Relaxed structures: Fe3B

In Fe3B, a fraction x of the Fe atoms was replaced by Co. Every composition used one cell of 16 atoms with 12 of these sites, and the atoms and the lattice relaxed.

Fe3B (Pnma), spin-polarized, relaxed in r2SCAN (VASP):
{"group": "Pnma", "cell": {"a": 5.491, "b": 6.7, "c": 4.324}, "sites": [["B", "4c", 0.1143, 0.75, 0.4215], ["Fe", "4c", 0.0189, 0.25, 0.1082], ["Fe", "8d", 0.1759, 0.0551, 0.6459]]}

Fe11CoB4 (Pm), spin-polarized, relaxed in PBEsol (VASP):
{"group": "Pm", "cell": {"a": 4.315, "b": 6.571, "c": 5.255, "beta": 90.39}, "sites": [["B", "1a", 0.0753, 0, 0.3813], ["B", "1a", 0.4274, 0, 0.8869], ["B", "1b", 0.5766, 0.5, 0.1145], ["B", "1b", 0.9243, 0.5, 0.6156], ["Co", "1a", 0.8698, 0, 0.0254], ["Fe", "1a", 0.6217, 0, 0.5216], ["Fe", "1b", 0.1242, 0.5, 0.9778], ["Fe", "1b", 0.3782, 0.5, 0.4774], ["Fe", "2c", 0.1478, 0.1937, 0.6808], ["Fe", "2c", 0.3498, 0.1967, 0.1778], ["Fe", "2c", 0.6511, 0.3046, 0.8216], ["Fe", "2c", 0.8526, 0.3047, 0.3196]]}

FeCo2B (Pna21), spin-polarized, relaxed in PBEsol (VASP):
{"group": "Pna2_1", "cell": {"a": 5.171, "b": 4.339, "c": 6.518}, "sites": [["B", "4a", 0.1213, 0.4385, 0.2526], ["Co", "4a", 0.0251, 0.1312, 0.749], ["Co", "4a", 0.182, 0.6459, 0.9404], ["Fe", "4a", 0.184, 0.6443, 0.5581]]}

FeCo5B2 (P21), spin-polarized, relaxed in PBEsol (VASP):
{"group": "P2_1", "cell": {"a": 4.34, "b": 6.527, "c": 5.122, "beta": 90.1}, "sites": [["B", "2a", 0.0647, 0.2488, 0.6231], ["B", "2a", 0.4408, 0.248, 0.1178], ["Co", "2a", 0.1306, 0.7497, 0.0236], ["Co", "2a", 0.1495, 0.0605, 0.3164], ["Co", "2a", 0.3494, 0.4404, 0.8143], ["Co", "2a", 0.3537, 0.0583, 0.816], ["Co", "2a", 0.3666, 0.7511, 0.525], ["Fe", "2a", 0.1449, 0.4431, 0.3163]]}

Co3B (Pnma), spin-polarized, relaxed in r2SCAN (VASP):
{"group": "Pnma", "cell": {"a": 5.119, "b": 6.563, "c": 4.398}, "sites": [["B", "4c", 0.12, 0.75, 0.4395], ["Co", "4c", 0.0225, 0.25, 0.1332], ["Co", "8d", 0.1835, 0.059, 0.6507]]}
